Relaxed structures: Rh3Te2

Films of Rh3Te2 with (100) faces were cut to different thicknesses. Each has the bulk's composition, and bare surfaces. The in-plane lattice was held at the bulk's, and all atoms relaxed.

Rh3Te2 (Cmcm), relaxed in PBEsol (VASP):
{"group": "Cmcm", "cell": {"a": 3.696, "b": 12.364, "c": 7.713}, "sites": [["Rh", "4c", 0, 0.4645, 0.75], ["Rh", "8f", 0, 0.3387, 0.0595], ["Te", "4a", 0, 0, 0], ["Te", "4c", 0, 0.253, 0.75]]}

The (100) surface of Rh3Te2 (Cmcm), 3.7 Å film, relaxed in PBEsol (VASP):
20
Lattice="7.7133 0 0 0 12.3643 0 0 0 14.848" pbc="T T F"
Te 0 6.182 5.744
Te 3.857 6.182 5.744
Te 1.928 2.57 6.294
Te 5.785 9.794 6.294
Rh 5.785 5.778 7.297
Rh 1.928 6.586 7.297
Rh 4.369 1.808 7.417
Rh 7.201 1.808 7.417
Rh 0.512 4.374 7.431
Rh 3.344 4.374 7.431
Rh 4.369 7.99 7.431
Rh 7.201 7.99 7.431
Rh 0.512 10.556 7.417
Rh 3.344 10.556 7.417
Rh 1.928 0.404 7.551
Rh 5.785 11.96 7.551
Te 5.785 3.612 8.554
Te 1.928 8.752 8.554
Te 0 0 9.104
Te 3.857 0 9.104

The (100) surface of Rh3Te2 (Cmcm), 5.5 Å film, relaxed in PBEsol (VASP):
30
Lattice="7.7133 0 0 0 12.3643 0 0 0 16.6959" pbc="T T F"
Te 1.928 2.926 6.338
Te 5.785 9.438 6.338
Te 0 6.182 6.646
Te 3.857 6.182 6.646
Rh 1.928 0.365 6.667
Rh 4.332 1.865 6.673
Rh 7.238 1.865 6.673
Rh 0.476 10.499 6.673
Rh 3.381 10.499 6.673
Rh 5.785 12 6.667
Te 0 0 8.348
Te 3.857 0 8.348
Te 5.785 3.102 8.348
Rh 0.502 4.189 8.348
Rh 3.355 4.189 8.348
Rh 5.785 5.677 8.348
Rh 1.928 6.687 8.348
Rh 4.358 8.175 8.348
Rh 7.212 8.175 8.348
Te 1.928 9.262 8.348
Rh 1.928 0.365 10.029
Rh 4.332 1.865 10.023
Rh 7.238 1.865 10.023
Rh 0.476 10.499 10.023
Rh 3.381 10.499 10.023
Rh 5.785 12 10.029
Te 0 6.182 10.05
Te 3.857 6.182 10.05
Te 1.928 2.926 10.358
Te 5.785 9.438 10.358

The (100) surface of Rh3Te2 (Cmcm), 7.4 Å film, relaxed in PBEsol (VASP):
40
Lattice="7.7133 0 0 0 12.3643 0 0 0 18.5439" pbc="T T F"
Te 1.928 2.797 6.169
Te 5.785 9.567 6.169
Te 0 6.182 6.345
Te 3.857 6.182 6.345
Rh 1.928 0.371 6.928
Rh 4.342 1.863 6.915
Rh 7.228 1.863 6.915
Rh 0.486 10.501 6.915
Rh 3.371 10.501 6.915
Rh 5.785 11.994 6.928
Rh 0.552 4.275 7.987
Rh 3.305 4.275 7.987
Rh 4.409 8.089 7.987
Rh 7.161 8.089 7.987
Rh 5.785 5.712 8.059
Rh 1.928 6.652 8.059
Te 5.785 3.163 8.521
Te 1.928 9.201 8.521
Te 0 0 8.564
Te 3.857 0 8.564
Te 1.928 3.019 10.023
Te 0 6.182 9.98
Te 3.857 6.182 9.98
Te 5.785 9.345 10.023
Rh 1.928 0.47 10.485
Rh 5.785 11.894 10.485
Rh 4.409 1.907 10.557
Rh 7.161 1.907 10.557
Rh 0.552 10.457 10.557
Rh 3.305 10.457 10.557
Rh 0.486 4.319 11.629
Rh 3.371 4.319 11.629
Rh 5.785 5.811 11.616
Rh 1.928 6.553 11.616
Rh 4.342 8.045 11.629
Rh 7.228 8.045 11.629
Te 0 0 12.198
Te 3.857 0 12.198
Te 5.785 3.385 12.375
Te 1.928 8.979 12.375
